Tetragonal CsRbAu2 from first principles

The starting structure is that of CsAu (Pm-3m), with half of the Cs replaced by Rb in one ordered arrangement.

How was it computed?
PBE: plane-wave DFT (VASP), gave the structure
PET-OMat-S: machine-learned potential, relaxed for itself
r2SCAN: meta-GGA DFT (GPAW), at the PBE geometry
PBEsol+D3(BJ): plane-wave DFT (GPAW), at the PBE geometry

Computing times, on virtual CPUs of a shared server
Method | k-points | One run
PBE (VASP) | 8×8×4 | not given
PBEsol+D3(BJ) (GPAW) | 8×8×4 | 2.1 min on 2 CPUs
r2SCAN (GPAW) | 8×8×4 | 4.2 min on 2 CPUs
PET-OMat-S | n/a | under 1 s on 1 CPU
One run is the wall time to compute the 4-atom cell from scratch, at fixed geometry with those k-points, plus any analysis of its bands, orbitals and charges, which differs between methods.

What does the calculation predict?
Property | Method and value
Band gap (eV) | PBE gives 0.73, r2SCAN gives 1.00, PBEsol+D3(BJ) gives 0.62
Formation energy (eV/atom) | PBE gives −0.303, PET-OMat-S gives −0.316
Volume per atom (Å³) | PBE gives 39.33, PET-OMat-S gives 39.28
Bulk modulus (GPa) | PBE gives 11, PET-OMat-S gives 11
Harmonic-mean hole mass (m_e) | PBE gives 0.21, r2SCAN gives 0.23, PBEsol+D3(BJ) gives 0.20
Shear modulus (GPa) | PBE gives 7, PET-OMat-S gives 7
Highest TO phonon at Γ (cm⁻¹) | PBE gives 80, PET-OMat-S gives 80

In PBE the gap is indirect; the valence edge is mainly Au s.

What is known of its stability?
At 0 K, PBE finds no imaginary vibration at the zone centre.

Where are the atoms?
{"space_group": "P4/mmm (No. 123)", "abc_angstrom": [4.287, 4.287, 8.558], "angles": [90, 90, 90], "sites": [["Rb", "1a", 0, 0, 0], ["Cs", "1b", 0, 0, 0.5], ["Au", "2h", 0.5, 0.5, 0.2362]]}